Relaxed structures: Li2AgCl3

Biaxial strain was applied to Li2AgCl3 in the (100) plane. Positive strain is tensile. Indices refer to the conventional cell of the ordered crystal (Immm). On the cubic axes of the simpler crystal in which Li and Ag aren't told apart, (100) is of the type {110}. The atoms and the rest of the lattice relaxed, so that the only stress is the imposed one.

Li2AgCl3 (Immm), +0.8% biaxial strain in the (100) plane, relaxed in PBEsol (VASP):
{"group": "Immm", "cell": {"a": 3.643, "b": 5.279, "c": 11.276}, "sites": [["Ag", "2a", 0, 0, 0], ["Cl", "2d", 0, 0.5, 0], ["Cl", "4j", 0, 0.5, 0.3196], ["Li", "4i", 0, 0, 0.3331]]}

Li2AgCl3 (Immm), +1.6% biaxial strain in the (100) plane, relaxed in PBEsol (VASP):
{"group": "Immm", "cell": {"a": 3.616, "b": 5.321, "c": 11.365}, "sites": [["Ag", "2a", 0, 0, 0], ["Cl", "2d", 0, 0.5, 0], ["Cl", "4j", 0, 0.5, 0.3198], ["Li", "4i", 0, 0, 0.3333]]}

Li2AgCl3 (Immm), +2.4% biaxial strain in the (100) plane, relaxed in PBEsol (VASP):
{"group": "Immm", "cell": {"a": 3.591, "b": 5.363, "c": 11.455}, "sites": [["Ag", "2a", 0, 0, 0], ["Cl", "2d", 0, 0.5, 0], ["Cl", "4j", 0, 0.5, 0.32], ["Li", "4i", 0, 0, 0.3335]]}

Li2AgCl3 (Immm), +2.4% biaxial strain in the (100) plane, other dimensions held, relaxed in PBEsol (VASP):
{"group": "Immm", "cell": {"a": 3.672, "b": 5.363, "c": 11.455}, "sites": [["Ag", "2a", 0, 0, 0], ["Cl", "2d", 0, 0.5, 0], ["Cl", "4j", 0, 0.5, 0.321], ["Li", "4i", 0, 0, 0.3325]]}
